Relaxed structures: GaP

In GaP, every Ga atom was replaced by B, Al or In. Each began in the structure of GaP, and the atoms and the lattice relaxed within its symmetry.

BP (R-3m), relaxed in PBE:
{"group": "R-3m", "cell": {"a": 3.221, "c": 15.782}, "sites": [["B", "6c", 0, 0, 0.4438], ["P", "6c", 0, 0, 0.0702]]}

AlP (R-3m), relaxed in PBE:
{"group": "R-3m", "cell": {"a": 3.883, "c": 19.751}, "sites": [["Al", "6c", 0, 0, 0.4339], ["P", "6c", 0, 0, 0.0567]]}

InP (R-3m), relaxed in PBE:
{"group": "R-3m", "cell": {"a": 4.201, "c": 20.964}, "sites": [["In", "6c", 0, 0, 0.4323], ["P", "6c", 0, 0, 0.0529]]}

AlP (R-3m), held on the lattice of GaP, relaxed in PBE:
{"group": "R-3m", "cell": {"a": 3.885, "c": 19.303}, "sites": [["Al", "6c", 0, 0, 0.4337], ["P", "6c", 0, 0, 0.0575]]}
